Relaxed structures: LaRu2Al2B

In LaRu2Al2B, one Ru atom in 8 was replaced by Co or Cu. All runs used one cell of 24 atoms, in which the atoms and the lattice relaxed.

LaRu2Al2B (P4/mmm), relaxed in PBE (VASP):
{"group": "P4/mmm", "cell": {"a": 4.225, "c": 5.678}, "sites": [["Al", "2h", 0.5, 0.5, 0.2541], ["B", "1a", 0, 0, 0], ["La", "1b", 0, 0, 0.5], ["Ru", "2f", 0, 0.5, 0]]}

LaRu2Al2B (P4/mmm), relaxed in LAK (VASP):
{"group": "P4/mmm", "cell": {"a": 4.257, "c": 5.708}, "sites": [["Al", "2h", 0.5, 0.5, 0.2501], ["B", "1a", 0, 0, 0], ["La", "1b", 0, 0, 0.5], ["Ru", "2f", 0, 0.5, 0]]}

Co substituting for Ru in LaRu2Al2B (P4/mmm), 1 in 8, relaxed in PBE (VASP):
{"group": "Immm", "cell": {"a": 8.371, "b": 8.394, "c": 11.412}, "sites": [["Al", "8l", 0, 0.2503, 0.1275], ["Al", "8l", 0, 0.2556, 0.3731], ["B", "4e", 0.2444, 0.5, 0.5], ["B", "4f", 0.2493, 0, 0.5], ["Co", "2b", 0, 0.5, 0.5], ["La", "8m", 0.2472, 0, 0.2509], ["Ru", "2a", 0, 0, 0], ["Ru", "2c", 0, 0, 0.5], ["Ru", "2d", 0, 0.5, 0], ["Ru", "8n", 0.2475, 0.2527, 0.5]]}

Cu substituting for Ru in LaRu2Al2B (P4/mmm), 1 in 8, relaxed in PBE (VASP):
{"group": "Immm", "cell": {"a": 8.43, "b": 8.444, "c": 11.379}, "sites": [["Al", "8m", 0.2486, 0, 0.3731], ["Al", "8m", 0.2487, 0.5, 0.3716], ["B", "4g", 0, 0.2519, 0], ["B", "4h", 0, 0.2505, 0.5], ["Cu", "2d", 0, 0.5, 0], ["La", "8l", 0, 0.2477, 0.2508], ["Ru", "2a", 0, 0, 0], ["Ru", "2b", 0, 0.5, 0.5], ["Ru", "2c", 0, 0, 0.5], ["Ru", "8n", 0.2474, 0.2491, 0]]}

Cu substituting for Ru in LaRu2Al2B (P4/mmm), 1 in 8, relaxed in LAK (VASP):
{"group": "Immm", "cell": {"a": 8.494, "b": 8.513, "c": 11.426}, "sites": [["Al", "8m", 0.2484, 0, 0.375], ["Al", "8m", 0.2488, 0.5, 0.3737], ["B", "4g", 0, 0.2523, 0], ["B", "4h", 0, 0.2507, 0.5], ["Cu", "2d", 0, 0.5, 0], ["La", "8l", 0, 0.2483, 0.2507], ["Ru", "2a", 0, 0, 0], ["Ru", "2b", 0, 0.5, 0.5], ["Ru", "2c", 0, 0, 0.5], ["Ru", "8n", 0.2473, 0.2491, 0]]}
